Crystal record: Rb2Co3ZrF12 (R-3m)

The starting structure is that of Cs2Cu3ZrF12 (R-3m), with Cu replaced by Co, and Cs replaced by Rb.

Method
VASP relaxed the atoms and the lattice in PBE+U, with PBE PAW potentials (F, Co, Rb_sv, Zr_sv), a 520 eV cutoff, Gaussian smearing of 0.05 eV, U = 3.32 eV on Co d and 4×4×4 k-points along the computed cell's own vectors. r2SCAN was run once at that geometry, with no U, from the same starting spins. The spins are collinear and spin–orbit coupling is left out, so no moment has an orbital part. An atom's moment is the part within a sphere round it, so the atoms' moments needn't add up to the cell's. In a test, such moments on V to Ni lay typically 0.2 to 0.4 μB from measured ordered moments. In a test, a search of spin orders like the one below ended with antiparallel spins for three in four known antiferromagnets, and with parallel ones for seven in eight ferromagnets.

Computing times, on virtual CPUs of a shared Intel Xeon server
Method | k-points | Work | Runs | Total CPU time
PBE+U (VASP) | 4×4×4 | 1 cell of 18 atoms, relaxed | 5 | 8.6 h
r2SCAN (VASP) | 4×4×4 | 1 cell of 18 atoms, fixed geometry | 1 | 4.7 h
A total includes any relaxation, mostly from another method's geometry, and further runs for band edges, spin states, other properties or references, whose cells and meshes can differ.

A machine-learned potential finds that the relaxed structure, once disturbed, distorts and gains about 6 meV per atom or more. The PBE+U formation energy is against the pure elements, each relaxed by the same method but with no U on Co. It includes the fitted corrections of Wang et al. (2021) that the Materials Project uses: −0.462 eV for each F and −1.638 eV for each Co. In a test on known compounds, such values lay typically 0.05 eV per atom from measured enthalpies, and over 0.18 in one case of ten. It doesn't show whether the crystal is stable against other compounds.

Structure
The crystal is trigonal (R-3m). Its 18-atom cell in extended XYZ format, in Å:
18
Lattice="3.7295 2.1532 6.5319 -3.7295 2.1532 6.5319 0 -4.3065 6.5319" pbc="T T T"
F 0 -1.676 10.936
F 1.451 0.838 10.936
F -1.451 0.838 10.936
F 1.451 -0.838 8.659
F 0 1.676 8.659
F -1.451 -0.838 8.659
F 1.488 0.859 6.177
F 0 -1.719 6.177
F -1.488 0.859 6.177
F 1.488 -0.859 13.419
F -1.488 -0.859 13.419
F 0 1.719 13.419
Co -1.865 -1.077 6.532
Co 1.865 -1.077 6.532
Co 0 2.153 6.532
Rb 0 0 17.757
Rb 0 0 1.839
Zr 0 0 9.798

Spin moments in μB, in the same order of atoms:
PBE+U: −0.02 0.02 0.02 0.02 −0.02 0.02 0.00 0.06 0.00 0.00 0.00 0.06 2.79 2.79 −2.78 0.00 0.00 0.00
r2SCAN: −0.02 0.02 0.02 0.02 −0.02 0.02 0.00 0.07 0.00 0.00 0.00 0.07 2.76 2.76 −2.74 0.00 0.00 0.00

Results
Net spin moment of the 18-atom cell: PBE+U gives 3.00 μB, r2SCAN gives 3.00 μB
Formation energy: PBE+U gives −3.007 eV/atom
Volume: PBE+U gives 17.48 Å³ per atom

In PBE+U the state given has antiparallel spins that don't cancel, and a gap at the computed k-points. Its spins started with sizes of 4 μB on Co. The crystal was first relaxed from a start with parallel spins, and one other pattern of signs was then tried at that geometry. That lay 7 meV per atom of Co below the first state, so it was relaxed in its turn and is the one given. The first had parallel spins, with a net moment of 9.00 μB for this cell. So small a difference leaves the true order open. The relaxation kept the symmetry of the atoms and their starting spins. Any distortions of under 0.02 Å were then averaged out.